Relaxed structures: Cd3Hg3S2Se4

One point defect at a time was put into Cd3Hg3S2Se4: S vacancy (next to 4 Cd); Hg vacancy (site 1 of 3); Hg vacancy (site 2 of 3). The perfect cell has 36 atoms. Its lattice was held, and the atoms relaxed.

A neutral S vacancy (next to 4 Cd) in Cd3Hg3S2Se4 (P3m1), 36-atom cell, relaxed in r2SCAN (VASP):
{"group": "P31m", "cell": {"a": 7.452, "c": 21.06}, "sites": [["Cd", "1a", 0, 0, 0.0042], ["Cd", "1a", 0, 0, 0.3756], ["Cd", "2b", "1/3", "2/3", 0.0116], ["Cd", "2b", "1/3", "2/3", 0.3312], ["Cd", "3c", 0, 0.3172, 0.4825], ["Hg", "1a", 0, 0, 0.6724], ["Hg", "2b", "1/3", "2/3", 0.6514], ["Hg", "3c", 0, 0.3255, 0.172], ["Hg", "3c", 0, 0.3471, 0.8352], ["S", "1a", 0, 0, 0.1268], ["S", "2b", "1/3", "2/3", 0.1339], ["S", "2b", "1/3", "2/3", 0.4546], ["Se", "1a", 0, 0, 0.7957], ["Se", "2b", "1/3", "2/3", 0.7825], ["Se", "3c", 0, 0.3105, 0.3006], ["Se", "3c", 0, 0.3191, 0.6106], ["Se", "3c", 0, 0.3379, 0.9633]]}

A neutral S vacancy (next to 4 Cd) in Cd3Hg3S2Se4 (P3m1), 36-atom cell, relaxed in PBEsol (Quantum ESPRESSO):
{"group": "P31m", "cell": {"a": 7.389, "c": 20.889}, "sites": [["Cd", "1a", 0, 0, 0.0046], ["Cd", "1a", 0, 0, 0.376], ["Cd", "2b", "1/3", "2/3", 0.0118], ["Cd", "2b", "1/3", "2/3", 0.3317], ["Cd", "3c", 0, 0.3155, 0.482], ["Hg", "1a", 0, 0, 0.6716], ["Hg", "2b", "1/3", "2/3", 0.6516], ["Hg", "3c", 0, 0.3259, 0.1719], ["Hg", "3c", 0, 0.346, 0.835], ["S", "1a", 0, 0, 0.1273], ["S", "2b", "1/3", "2/3", 0.1343], ["S", "2b", "1/3", "2/3", 0.4548], ["Se", "1a", 0, 0, 0.7953], ["Se", "2b", "1/3", "2/3", 0.7824], ["Se", "3c", 0, 0.3095, 0.3008], ["Se", "3c", 0, 0.3193, 0.6105], ["Se", "3c", 0, 0.3378, 0.9631]]}

A neutral Hg vacancy (site 1 of 3) in Cd3Hg3S2Se4 (P3m1), 36-atom cell, spin-polarized, relaxed in r2SCAN (VASP):
{"group": "P31m", "cell": {"a": 7.452, "c": 21.06}, "sites": [["Cd", "1a", 0, 0, 0.4897], ["Cd", "2b", "1/3", "2/3", 0.4879], ["Cd", "3c", 0, 0.6645, 0.0133], ["Cd", "3c", 0, 0.6806, 0.3319], ["Hg", "1a", 0, 0, 0.842], ["Hg", "2b", "1/3", "2/3", 0.1603], ["Hg", "2b", "1/3", "2/3", 0.8393], ["Hg", "3c", 0, 0.666, 0.6642], ["S", "3c", 0, 0.6626, 0.1319], ["S", "3c", 0, 0.6677, 0.4559], ["Se", "1a", 0, 0, 0.2814], ["Se", "1a", 0, 0, 0.6187], ["Se", "1a", 0, 0, 0.9668], ["Se", "2b", "1/3", "2/3", 0.2931], ["Se", "2b", "1/3", "2/3", 0.6178], ["Se", "2b", "1/3", "2/3", 0.9647], ["Se", "3c", 0, 0.6679, 0.7914]]}

A neutral Hg vacancy (site 1 of 3) in Cd3Hg3S2Se4 (P3m1), 36-atom cell, spin-polarized, relaxed in PBEsol (Quantum ESPRESSO):
{"group": "P31m", "cell": {"a": 7.389, "c": 20.889}, "sites": [["Cd", "1a", 0, 0, 0.4899], ["Cd", "2b", "1/3", "2/3", 0.4878], ["Cd", "3c", 0, 0.6644, 0.0139], ["Cd", "3c", 0, 0.6818, 0.3316], ["Hg", "1a", 0, 0, 0.8419], ["Hg", "2b", "1/3", "2/3", 0.1602], ["Hg", "2b", "1/3", "2/3", 0.8395], ["Hg", "3c", 0, 0.6657, 0.6644], ["S", "3c", 0, 0.6638, 0.1325], ["S", "3c", 0, 0.6679, 0.4555], ["Se", "1a", 0, 0, 0.2793], ["Se", "1a", 0, 0, 0.6189], ["Se", "1a", 0, 0, 0.9669], ["Se", "2b", "1/3", "2/3", 0.2926], ["Se", "2b", "1/3", "2/3", 0.6177], ["Se", "2b", "1/3", "2/3", 0.9649], ["Se", "3c", 0, 0.6678, 0.7915]]}

A neutral Hg vacancy (site 2 of 3) in Cd3Hg3S2Se4 (P3m1), 36-atom cell, spin-polarized, relaxed in r2SCAN (VASP):
{"group": "P31m", "cell": {"a": 7.452, "c": 21.06}, "sites": [["Cd", "1a", 0, 0, 0.0063], ["Cd", "1a", 0, 0, 0.3376], ["Cd", "2b", "1/3", "2/3", 0.0049], ["Cd", "2b", "1/3", "2/3", 0.3397], ["Cd", "3c", 0, 0.3313, 0.499], ["Hg", "2b", "1/3", "2/3", 0.6522], ["Hg", "3c", 0, 0.3203, 0.8319], ["Hg", "3c", 0, 0.3343, 0.1664], ["S", "1a", 0, 0, 0.1282], ["S", "1a", 0, 0, 0.4585], ["S", "2b", "1/3", "2/3", 0.1271], ["S", "2b", "1/3", "2/3", 0.4611], ["Se", "1a", 0, 0, 0.78], ["Se", "2b", "1/3", "2/3", 0.7888], ["Se", "3c", 0, 0.3062, 0.6253], ["Se", "3c", 0, 0.3325, 0.961], ["Se", "3c", 0, 0.3346, 0.294]]}

A neutral Hg vacancy (site 2 of 3) in Cd3Hg3S2Se4 (P3m1), 36-atom cell, spin-polarized, relaxed in PBEsol (Quantum ESPRESSO):
{"group": "P31m", "cell": {"a": 7.389, "c": 20.889}, "sites": [["Cd", "1a", 0, 0, 0.0065], ["Cd", "1a", 0, 0, 0.338], ["Cd", "2b", "1/3", "2/3", 0.0049], ["Cd", "2b", "1/3", "2/3", 0.3403], ["Cd", "3c", 0, 0.3312, 0.4997], ["Hg", "2b", "1/3", "2/3", 0.6525], ["Hg", "3c", 0, 0.3196, 0.8314], ["Hg", "3c", 0, 0.3345, 0.1662], ["S", "1a", 0, 0, 0.1282], ["S", "1a", 0, 0, 0.4589], ["S", "2b", "1/3", "2/3", 0.1269], ["S", "2b", "1/3", "2/3", 0.4617], ["Se", "1a", 0, 0, 0.7781], ["Se", "2b", "1/3", "2/3", 0.7883], ["Se", "3c", 0, 0.3033, 0.6261], ["Se", "3c", 0, 0.3322, 0.9602], ["Se", "3c", 0, 0.3347, 0.2939]]}
